Crystal record: Ba3Lu2O6 (I4/mmm)

The starting structure is a calculated one, made by putting other elements into a structure from the Materials Project or the Crystallography Open Database and relaxing it with the learned potential PET-OMat.

Structure relaxed by HSE06 in a DFT program. Also run on that structure: the hybrid HISS+SOC. Relaxed separately: r2SCAN and the machine-learned potential MACE-MPA-0+D3(BJ).

Computing times, on virtual CPUs of a shared AMD EPYC server
Method | k-points | One run
HSE06 | 6×6×6 | 2.4 min on 6 CPUs
r2SCAN | 6×6×6 | 71 s on 1 CPU
r2SCAN+rVV10 | 6×6×6 | 41 s on 1 CPU
HISS+SOC | 4×4×4 | 7.4 min on 8 CPUs
MACE-MPA-0+D3(BJ) | n/a | under 1 s on 1 CPU
One run is the wall time to compute the 11-atom cell from scratch, at fixed geometry with those k-points, plus any analysis of its bands, orbitals and charges, which differs between methods. Semilocal runs correct the energies, forces and stresses of HISS+SOC for a coarse k-mesh, and a single run's time leaves them out.

HISS is a doubly range-separated hybrid on PBE, with exact exchange only at middle range.

Property | Method and value
Band gap (eV) | HSE06 gives 3.89, r2SCAN gives 2.76, HISS+SOC gives 4.51
Formation energy (eV/atom) | HSE06 gives −3.073, r2SCAN gives −3.277, MACE-MPA-0+D3(BJ) gives −3.263
Volume per atom (Å³) | HSE06 gives 18.03, r2SCAN gives 17.98, MACE-MPA-0+D3(BJ) gives 18.02
Bulk modulus (GPa) | MACE-MPA-0+D3(BJ) gives 93
Harmonic-mean electron mass (m_e) | r2SCAN gives 1.134, HISS+SOC gives 1.089
Harmonic-mean hole mass (m_e) | r2SCAN gives 1.55
Shear modulus (GPa) | MACE-MPA-0+D3(BJ) gives 34

At 0 K, PBEsol in a DFT program finds no imaginary vibration at the zone centre, though MACE-MPA-0+D3(BJ) finds it unstable, with imaginary vibration in a supercell of 44 atoms (down to 55i cm⁻¹).

Tetragonal, I4/mmm (No. 139), with a = 4.303 Å, c = 21.421 Å
O 4e (0, 0, 0.3015), 8g (0, 1/2, 0.0836)
Ba 2a (0, 0, 0), 4e (0, 0, 0.1829)
Lu 4e (0, 0, 0.3980)

Lu has 5 O at 2.07 to 2.19 Å.